MgTi3B8 (P6/mmm)

This crystal was derived from MgB2 (P6/mmm) by replacing 75% of the Mg by Ti in an ordered pattern.

How was it computed?
Structure relaxed by PBEsol in the program Quantum ESPRESSO. Relaxed separately: the machine-learned potential PET-OMAD-S.

Computing times, on virtual CPUs of a shared server
Method | k-points | One run
PBEsol (Quantum ESPRESSO) | 9×6×6 | 1.9 min on 1 CPU
r2SCAN (VASP) | 9×6×6 | not given
PET-OMAD-S | n/a | under 1 s on 1 CPU
One run is the wall time to compute the 12-atom cell from scratch, at fixed geometry with those k-points, plus any analysis of its bands, orbitals and charges, which differs between methods.

The thermal expansion is from quasi-harmonic theory to first order, for the perfect crystal. Against 85 measured crystals, PBEsol's mean coefficient was typically 8% off in insulators and 12% in metals, mostly too low, and one time in ten a quarter off or more. The phonons were computed in supercells, with k-meshes of their own. The learned potential's expansion is only a rough guide: typically 10% off PBEsol's, and at times a third or more. The heat capacity is that of harmonic phonons and any free electrons at the static lattice, with the work of expansion. Against 97 measured crystals, PBEsol's heat capacity was typically 1.5% off, and one time in ten 5% or more.

What does the calculation predict?
Property | PBEsol | PET-OMAD-S
Formation energy (eV/atom) | −0.840 | −0.863
Volume per atom (Å³) | 8.58 | 8.58
Mean linear thermal expansion coefficient at 300 K (10⁻⁶/K) | 5.31 | 6.81
Heat capacity at constant pressure at 300 K (J/(K·mol of atoms)) | 14.9 | 15.1

It has no band gap in PBEsol.

What is known of its stability?
At 0 K, PBEsol finds no imaginary vibration at the zone centre. Its PBEsol energy of mixing from MgB2 and TiB2 in the P6/mmm structure is +41 meV/atom.

Where are the atoms?
data_MgTi3B8
_symmetry_space_group_name_H-M 'P6/mmm'
_symmetry_Int_Tables_number 191
_cell_length_a 6.064
_cell_length_b 6.064
_cell_length_c 3.235
_cell_angle_alpha 90
_cell_angle_beta 90
_cell_angle_gamma 120
loop_
_atom_site_label
_atom_site_fract_x
_atom_site_fract_y
_atom_site_fract_z
B1 0.1687 0.3375 0.5
B2 0.3333 0.6667 0.5
Ti1 0 0.5 0
Mg1 0 0 0